Relaxed structures: InGaN2

The outermost plane of In on both faces of a (11-20) film of InGaN2 was replaced by Al, Sc or Bi. The film has 20 atoms in its cell. They relaxed, at the in-plane lattice that an earlier step gave it.

A (11-20) film of InGaN2, about 8 Å thick (on the ordered crystal's own axes), relaxed in PBEsol (Quantum ESPRESSO):
20
Lattice="5.5003 0 0 0 5.8094 0 0 0 19.7085" pbc="T T F"
N 3.618 4.907 6.323
In 2.691 3.062 6.522
N 0.64 2.93 6.669
Ga 5.36 4.615 6.871
N 3.571 1.948 8.108
In 2.768 5.808 8.072
N 0.598 0.006 8.221
Ga 0.011 1.913 8.188
N 0.569 2.882 9.854
In 2.749 2.894 9.854
Ga 5.495 4.817 9.854
N 3.55 4.868 9.854
N 0.598 0.006 11.488
Ga 0.011 1.913 11.521
N 3.571 1.948 11.6
In 2.768 5.808 11.636
Ga 5.36 4.615 12.838
N 0.64 2.93 13.039
In 2.691 3.062 13.187
N 3.618 4.907 13.385

A (11-20) film of InGaN2, about 8 Å thick (on the ordered crystal's own axes), with Al for the outermost In, relaxed in PBEsol (Quantum ESPRESSO):
20
Lattice="5.5003 0 0 0 5.8094 0 0 0 20.0581" pbc="T T F"
N 3.577 4.652 6.656
N 0.884 3.002 7
Al 2.682 3.126 7.016
Ga 5.365 4.557 7.08
In 2.737 0.027 8.221
N 3.534 1.997 8.21
N 0.557 0.031 8.388
Ga 0.001 1.933 8.352
N 0.519 2.894 10.029
In 2.723 2.918 10.029
Ga 5.458 4.847 10.029
N 3.505 4.911 10.029
N 0.557 0.031 11.67
Ga 0.001 1.933 11.706
In 2.737 0.027 11.838
N 3.534 1.997 11.848
Al 2.682 3.126 13.042
Ga 5.365 4.557 12.978
N 0.884 3.002 13.058
N 3.577 4.652 13.402

A (11-20) film of InGaN2, about 8 Å thick (on the ordered crystal's own axes), with Sc for the outermost In, relaxed in PBEsol (Quantum ESPRESSO):
20
Lattice="5.5003 0 0 0 5.8094 0 0 0 20.0581" pbc="T T F"
Sc 2.762 2.935 6.601
N 3.572 4.759 6.59
N 0.802 3.015 6.955
Ga 5.346 4.608 7.101
In 2.739 0.002 8.245
N 3.534 1.993 8.245
N 0.567 0.05 8.404
Ga 5.488 1.956 8.377
N 0.538 2.922 10.029
In 2.727 2.912 10.029
N 3.524 4.895 10.029
Ga 5.468 4.856 10.029
N 0.567 0.05 11.655
Ga 5.488 1.956 11.681
In 2.739 0.002 11.813
N 3.534 1.993 11.813
Ga 5.346 4.608 12.957
N 0.802 3.015 13.103
Sc 2.762 2.935 13.457
N 3.572 4.759 13.469

A (11-20) film of InGaN2, about 8 Å thick (on the ordered crystal's own axes), with Bi for the outermost In, relaxed in PBEsol (Quantum ESPRESSO):
20
Lattice="5.5003 0 0 0 5.8094 0 0 0 20.0581" pbc="T T F"
Bi 2.809 2.806 6.295
N 3.583 4.816 6.591
N 0.741 3.026 6.928
Ga 5.36 4.652 7.086
N 3.531 1.982 8.256
In 2.734 5.796 8.257
N 0.569 0.068 8.406
Ga 5.492 1.969 8.374
N 0.531 2.932 10.029
In 2.717 2.92 10.029
N 3.525 4.892 10.029
Ga 5.464 4.864 10.029
N 0.569 0.068 11.652
Ga 5.492 1.969 11.684
N 3.531 1.982 11.802
In 2.734 5.796 11.801
Ga 5.36 4.652 12.972
N 0.741 3.026 13.13
N 3.583 4.816 13.467
Bi 2.809 2.806 13.764
